Relaxed structures: MoW3Te8

The Mo and W atoms of MoW3Te8 were arranged in different patterns on the sites that they share. All patterns used one cell of 24 atoms with 8 of these sites, and the atoms and the lattice relaxed.

MoW3Te8 (Cc), relaxed in rVV10:
{"group": "Cc", "cell": {"a": 7.123, "b": 12.753, "c": 14.712, "beta": 104.01}, "sites": [["Mo", "4a", 0.2461, 0.2875, 0.992], ["Te", "4a", 0.0511, 0.337, 0.6032], ["Te", "4a", 0.0526, 0.1629, 0.1033], ["Te", "4a", 0.1985, 0.089, 0.8967], ["Te", "4a", 0.1989, 0.412, 0.3971], ["Te", "4a", 0.3239, 0.4161, 0.1473], ["Te", "4a", 0.3248, 0.0851, 0.649], ["Te", "4a", 0.4262, 0.1634, 0.352], ["Te", "4a", 0.4263, 0.3366, 0.852], ["W", "4a", 0.0018, 0.4644, 0.0079], ["W", "4a", 0.0067, 0.0356, 0.5079], ["W", "4a", 0.2465, 0.2129, 0.4923]]}

MoW3Te8 (Cm), relaxed in rVV10:
{"group": "Cm", "cell": {"a": 12.754, "b": 7.121, "c": 15.633, "beta": 113.99}, "sites": [["Mo", "2a", 0.2823, 0.5, 0.492], ["Mo", "2a", 0.2902, 0, 0.0082], ["Te", "2a", 0.0358, 0, 0.3968], ["Te", "2a", 0.0363, 0.5, 0.3968], ["Te", "2a", 0.1384, 0.5, 0.1032], ["Te", "2a", 0.1392, 0, 0.1034], ["Te", "2a", 0.34, 0.5, 0.8515], ["Te", "2a", 0.3413, 0, 0.8528], ["Te", "2a", 0.4882, 0, 0.6487], ["Te", "2a", 0.4883, 0.5, 0.6473], ["Te", "4b", 0.1103, 0.2494, 0.8969], ["Te", "4b", 0.2132, 0.2504, 0.6032], ["Te", "4b", 0.2618, 0.2501, 0.3519], ["Te", "4b", 0.4093, 0.2499, 0.1482], ["W", "2a", 0.2823, 0, 0.4921], ["W", "2a", 0.29, 0.5, 0.008], ["W", "4b", 0.4594, 0.2517, 0.9924], ["W", "4b", 0.4672, 0.2484, 0.5078]]}

MoW3Te8 (P-1), relaxed in rVV10:
{"group": "P-1", "cell": {"a": 7.122, "b": 7.303, "c": 14.714, "alpha": 82.94, "beta": 76.0, "gamma": 60.82}, "sites": [["Mo", "2i", 0.0343, 0.6774, 0.5079], ["Te", "2i", 0.0916, 0.9185, 0.1484], ["Te", "2i", 0.1112, 0.4242, 0.1033], ["Te", "2i", 0.2121, 0.9278, 0.3967], ["Te", "2i", 0.2374, 0.4222, 0.3531], ["Te", "2i", 0.2629, 0.5759, 0.6483], ["Te", "2i", 0.2861, 0.0736, 0.6031], ["Te", "2i", 0.3884, 0.5762, 0.8968], ["Te", "2i", 0.4091, 0.0806, 0.8513], ["W", "2i", 0.0413, 0.1764, 0.992], ["W", "2i", 0.4599, 0.8233, 0.0079], ["W", "2i", 0.4697, 0.3222, 0.4923]]}
